Relaxed structures: ScNbO4

Films of ScNbO4 with (010) faces were cut to different thicknesses. Each has the bulk's composition, and bare surfaces. The in-plane lattice was held at the bulk's, and all atoms relaxed.

ScNbO4 (P2/c), relaxed in r2SCAN+D3(BJ)-ATM:
{"group": "P2/c", "cell": {"a": 4.816, "b": 5.671, "c": 5.082, "beta": 91.08}, "sites": [["Nb", "2f", 0.5, 0.3156, 0.25], ["O", "4g", 0.2362, 0.1134, 0.0923], ["O", "4g", 0.2809, 0.3946, 0.5617], ["Sc", "2e", 0, 0.183, 0.75]]}

The (010) surface of ScNbO4 (P2/c), 5.7 Å film, relaxed in HSE06:
12
Lattice="5.0836 -0.0034 0 -0.096 4.8056 0 0 0 17.3749" pbc="T T F"
O 0.061 1.331 6.457
O 2.385 3.473 6.457
Sc 3.813 -0.003 7.435
Nb 1.223 2.402 7.377
O 2.395 1.177 8.224
O 0.051 3.627 8.224
O 4.936 1.175 9.151
O 2.593 3.625 9.151
Sc 1.271 -0.001 9.94
Nb 3.765 2.4 9.998
O 2.603 1.329 10.918
O 4.927 3.471 10.918

The (010) surface of ScNbO4 (P2/c), 5.7 Å film, relaxed in PBEsol:
12
Lattice="5.0721 -0.0002 0 -0.0928 4.8068 0 0 0 17.3749" pbc="T T F"
O 0.182 1.271 6.474
O 2.261 3.535 6.474
Sc 3.804 0 7.23
Nb 1.222 2.403 7.5
O 2.646 1.266 8.177
O 4.87 3.54 8.177
O 0.11 1.266 9.198
O 2.334 3.541 9.198
Nb 3.758 2.403 9.875
Sc 1.268 0 10.145
O 2.718 1.271 10.901
O 4.797 3.535 10.901

The (010) surface of ScNbO4 (P2/c), 5.7 Å film, relaxed in r2SCAN:
12
Lattice="5.0928 0.0012 0 -0.0918 4.8205 0 0 0 17.3749" pbc="T T F"
O 0.063 1.328 6.451
O 2.391 3.493 6.451
Sc 3.82 0.001 7.42
Nb 1.227 2.411 7.383
O 2.415 1.186 8.229
O 0.039 3.635 8.229
O 4.961 1.186 9.145
O 2.586 3.636 9.145
Sc 1.273 0 9.955
Nb 3.774 2.411 9.992
O 2.61 1.328 10.924
O 4.938 3.494 10.924

The (010) surface of ScNbO4 (P2/c), 5.7 Å film, relaxed in r2SCAN+D3(BJ)-ATM:
12
Lattice="5.0829 0.0008 0 -0.0921 4.8149 0 0 0 17.3749" pbc="T T F"
O 0.063 1.326 6.451
O 2.387 3.49 6.451
Sc 3.812 0.001 7.42
Nb 1.225 2.408 7.386
O 2.412 1.184 8.233
O 0.038 3.631 8.233
O 4.953 1.184 9.142
O 2.579 3.632 9.142
Sc 1.271 0 9.955
Nb 3.766 2.408 9.989
O 2.604 1.326 10.924
O 4.928 3.49 10.924

The (010) surface of ScNbO4 (P2/c), 11.3 Å film, relaxed in HSE06:
24
Lattice="5.0836 -0.0034 0 -0.096 4.8056 0 0 0 23.0395" pbc="T T F"
O 0.253 1.253 6.496
O 2.193 3.551 6.496
Sc 3.813 -0.003 7.114
Nb 1.223 2.402 7.554
O 2.775 1.32 8.109
O 4.754 3.481 8.109
O 0.244 1.339 9.271
O 2.202 3.465 9.271
Nb 3.765 2.4 9.754
Sc 1.271 -0.001 10.458
O 2.984 1.139 10.884
O 4.545 3.662 10.884
O 0.443 1.141 12.155
O 2.003 3.663 12.155
Sc 3.813 -0.003 12.582
Nb 1.223 2.402 13.286
O 2.786 1.337 13.769
O 4.744 3.463 13.769
O 0.233 1.321 14.93
O 2.212 3.483 14.93
Nb 3.765 2.4 15.486
Sc 1.271 -0.001 15.926
O 2.795 1.251 16.544
O 4.735 3.549 16.544

The (010) surface of ScNbO4 (P2/c), 11.3 Å film, relaxed in PBEsol:
24
Lattice="5.0721 -0.0002 0 -0.0928 4.8068 0 0 0 23.0395" pbc="T T F"
O 0.242 1.246 6.498
O 2.201 3.561 6.498
Sc 3.804 0 7.133
Nb 1.222 2.403 7.562
O 2.77 1.318 8.131
O 4.746 3.488 8.131
O 0.246 1.332 9.27
O 2.197 3.474 9.27
Nb 3.758 2.403 9.769
Sc 1.268 0 10.455
O 2.969 1.137 10.904
O 4.546 3.67 10.904
O 0.433 1.137 12.136
O 2.01 3.67 12.136
Sc 3.804 0 12.585
Nb 1.222 2.403 13.27
O 2.782 1.332 13.77
O 4.733 3.474 13.77
O 0.234 1.318 14.909
O 2.21 3.489 14.909
Nb 3.758 2.403 15.478
Sc 1.268 0 15.907
O 2.778 1.246 16.542
O 4.737 3.561 16.542

The (010) surface of ScNbO4 (P2/c), 11.3 Å film, relaxed in r2SCAN:
24
Lattice="5.0928 0.0012 0 -0.0918 4.8205 0 0 0 23.0395" pbc="T T F"
O 0.248 1.254 6.479
O 2.206 3.567 6.479
Sc 3.82 0.001 7.109
Nb 1.227 2.411 7.542
O 2.778 1.321 8.112
O 4.77 3.502 8.112
O 0.243 1.337 9.264
O 2.212 3.484 9.264
Nb 3.774 2.411 9.764
Sc 1.273 0 10.449
O 2.982 1.145 10.897
O 4.566 3.678 10.897
O 0.435 1.144 12.143
O 2.019 3.677 12.143
Sc 3.82 0.001 12.591
Nb 1.227 2.411 13.275
O 2.789 1.337 13.776
O 4.758 3.485 13.776
O 0.231 1.32 14.928
O 2.223 3.501 14.928
Nb 3.774 2.411 15.497
Sc 1.273 0 15.931
O 2.795 1.254 16.56
O 4.753 3.568 16.56

The (010) surface of ScNbO4 (P2/c), 11.3 Å film, relaxed in r2SCAN+D3(BJ)-ATM:
24
Lattice="5.0829 0.0008 0 -0.0921 4.8149 0 0 0 23.0395" pbc="T T F"
O 0.245 1.253 6.486
O 2.204 3.563 6.486
Sc 3.812 0.001 7.121
Nb 1.225 2.408 7.55
O 2.769 1.316 8.125
O 4.763 3.5 8.125
O 0.24 1.333 9.266
O 2.21 3.482 9.266
Nb 3.766 2.408 9.773
Sc 1.271 0 10.448
O 2.973 1.143 10.904
O 4.56 3.673 10.904
O 0.431 1.143 12.135
O 2.018 3.672 12.135
Sc 3.812 0.001 12.591
Nb 1.225 2.408 13.267
O 2.781 1.334 13.774
O 4.751 3.482 13.774
O 0.228 1.316 14.915
O 2.222 3.499 14.915
Nb 3.766 2.408 15.49
Sc 1.271 0 15.918
O 2.787 1.253 16.554
O 4.746 3.563 16.554

The (010) surface of ScNbO4 (P2/c), 17.0 Å film, relaxed in HSE06:
36
Lattice="5.0836 -0.0034 0 -0.096 4.8056 0 0 0 28.7042" pbc="T T F"
O 0.255 1.252 6.489
O 2.191 3.552 6.489
Sc 3.813 -0.003 7.103
Nb 1.223 2.402 7.549
O 2.779 1.322 8.099
O 4.75 3.478 8.099
O 0.248 1.339 9.267
O 2.198 3.465 9.267
Nb 3.765 2.4 9.741
Sc 1.271 -0.001 10.463
O 2.988 1.137 10.872
O 4.542 3.663 10.872
O 0.454 1.137 12.168
O 1.992 3.667 12.168
Sc 3.813 -0.003 12.555
Nb 1.223 2.402 13.312
O 2.827 1.355 13.751
O 4.703 3.445 13.751
O 0.285 1.357 14.953
O 2.161 3.447 14.953
Nb 3.765 2.4 15.392
Sc 1.271 -0.001 16.149
O 2.995 1.135 16.536
O 4.534 3.666 16.536
O 0.446 1.139 17.832
O 2 3.665 17.832
Sc 3.813 -0.003 18.241
Nb 1.223 2.402 18.963
O 2.789 1.338 19.437
O 4.74 3.463 19.437
O 0.237 1.324 20.605
O 2.209 3.48 20.605
Nb 3.765 2.4 21.156
Sc 1.271 -0.001 21.601
O 2.797 1.25 22.215
O 4.733 3.55 22.215

The (010) surface of ScNbO4 (P2/c), 17.0 Å film, relaxed in PBEsol:
36
Lattice="5.0721 -0.0002 0 -0.0928 4.8068 0 0 0 28.7042" pbc="T T F"
O 0.245 1.245 6.5
O 2.198 3.562 6.5
Sc 3.804 0 7.13
Nb 1.222 2.403 7.564
O 2.774 1.321 8.128
O 4.741 3.486 8.128
O 0.251 1.332 9.275
O 2.193 3.474 9.275
Nb 3.758 2.403 9.764
Sc 1.268 0 10.468
O 2.972 1.135 10.899
O 4.543 3.672 10.899
O 0.444 1.133 12.157
O 2 3.674 12.157
Sc 3.804 0 12.567
Nb 1.222 2.403 13.306
O 2.823 1.351 13.759
O 4.693 3.456 13.759
O 0.287 1.351 14.945
O 2.157 3.456 14.945
Nb 3.758 2.403 15.398
Sc 1.268 0 16.137
O 2.98 1.133 16.547
O 4.536 3.674 16.547
O 0.436 1.135 17.805
O 2.007 3.672 17.805
Sc 3.804 0 18.236
Nb 1.222 2.403 18.94
O 2.787 1.332 19.43
O 4.729 3.474 19.43
O 0.238 1.321 20.576
O 2.205 3.486 20.576
Nb 3.758 2.403 21.14
Sc 1.268 0 21.574
O 2.781 1.245 22.204
O 4.734 3.562 22.204

The (010) surface of ScNbO4 (P2/c), 17.0 Å film, relaxed in r2SCAN:
36
Lattice="5.0928 0.0012 0 -0.0918 4.8205 0 0 0 28.7042" pbc="T T F"
O 0.251 1.252 6.469
O 2.204 3.569 6.469
Sc 3.82 0.001 7.093
Nb 1.227 2.411 7.533
O 2.782 1.323 8.096
O 4.765 3.499 8.096
O 0.247 1.337 9.256
O 2.207 3.484 9.256
Nb 3.774 2.411 9.747
Sc 1.273 0 10.45
O 2.985 1.143 10.88
O 4.562 3.679 10.88
O 0.447 1.14 12.152
O 2.008 3.681 12.152
Sc 3.82 0.001 12.56
Nb 1.227 2.411 13.299
O 2.831 1.355 13.755
O 4.716 3.467 13.755
O 0.285 1.355 14.949
O 2.17 3.466 14.949
Nb 3.774 2.411 15.405
Sc 1.273 0 16.144
O 2.993 1.141 16.552
O 4.554 3.682 16.552
O 0.439 1.142 17.824
O 2.016 3.679 17.824
Sc 3.82 0.001 18.254
Nb 1.227 2.411 18.958
O 2.794 1.338 19.448
O 4.754 3.485 19.448
O 0.236 1.323 20.608
O 2.219 3.498 20.608
Nb 3.774 2.411 21.172
Sc 1.273 0 21.611
O 2.797 1.253 22.235
O 4.75 3.569 22.235

The (010) surface of ScNbO4 (P2/c), 17.0 Å film, relaxed in r2SCAN+D3(BJ)-ATM:
36
Lattice="5.0829 0.0008 0 -0.0921 4.8149 0 0 0 28.7042" pbc="T T F"
O 0.248 1.251 6.484
O 2.202 3.564 6.484
Sc 3.812 0.001 7.114
Nb 1.225 2.408 7.549
O 2.774 1.319 8.118
O 4.758 3.497 8.118
O 0.244 1.333 9.267
O 2.205 3.482 9.267
Nb 3.766 2.408 9.763
Sc 1.271 0 10.458
O 2.977 1.142 10.896
O 4.556 3.674 10.896
O 0.443 1.139 12.153
O 2.007 3.676 12.153
Sc 3.812 0.001 12.569
Nb 1.225 2.408 13.299
O 2.823 1.351 13.761
O 4.71 3.465 13.761
O 0.281 1.351 14.943
O 2.168 3.465 14.943
Nb 3.766 2.408 15.406
Sc 1.271 0 16.135
O 2.984 1.14 16.551
O 4.548 3.676 16.551
O 0.435 1.141 17.809
O 2.014 3.674 17.809
Sc 3.812 0.001 18.246
Nb 1.225 2.408 18.941
O 2.786 1.334 19.437
O 4.746 3.482 19.437
O 0.232 1.319 20.587
O 2.217 3.496 20.587
Nb 3.766 2.408 21.156
Sc 1.271 0 21.59
O 2.789 1.252 22.221
O 4.743 3.564 22.221
